Relaxed structures: CdCl2

In a sheet of CdCl2, every Cl atom was replaced by F, Br or I. Each began in the structure of CdCl2, and the atoms and the in-plane lattice relaxed within its symmetry.

A sheet of CdCl2, relaxed in rSCAN (GPAW):
3
Lattice="3.8459 0 0 -1.923 3.3307 0 0 0 15.8847" pbc="T T F"
Cl 0 2.22 6.508
Cd 0 0 7.942
Cl 1.923 1.11 9.377

A sheet of CdF2, relaxed in PBE (Quantum ESPRESSO):
3
Lattice="3.5629 0 0 -1.7814 3.0855 0 0 0 15.4" pbc="T T F"
F 0 2.057 6.707
Cd 0 0 7.7
F 1.781 1.029 8.693

A sheet of CdF2, relaxed in rSCAN (GPAW):
3
Lattice="3.492 0 0 -1.746 3.0241 0 0 0 15.4" pbc="T T F"
F 0 2.016 6.713
Cd 0 0 7.7
F 1.746 1.008 8.687

A sheet of CdBr2, relaxed in rSCAN (GPAW):
3
Lattice="4.0114 0 0 -2.0057 3.474 0 0 0 16.0939" pbc="T T F"
Br 0 2.316 6.487
Cd 0 0 8.047
Br 2.006 1.158 9.607

A sheet of CdI2, relaxed in rSCAN (GPAW):
3
Lattice="4.2915 0 0 -2.1457 3.7165 0 0 0 16.3583" pbc="T T F"
I 0 2.478 6.466
Cd 0 0 8.179
I 2.146 1.239 9.893

A sheet of CdBr2, held on the lattice of CdCl2, relaxed in PBE (Quantum ESPRESSO):
3
Lattice="3.9105 0 0 -1.9553 3.3866 0 0 0 15.8847" pbc="T T F"
Br 0 2.258 6.296
Cd 0 0 7.942
Br 1.955 1.129 9.588

A sheet of CdBr2, held on the lattice of CdCl2, relaxed in rSCAN (GPAW):
3
Lattice="3.8459 0 0 -1.923 3.3307 0 0 0 15.8847" pbc="T T F"
Br 0 2.22 6.302
Cd 0 0 7.942
Br 1.923 1.11 9.583
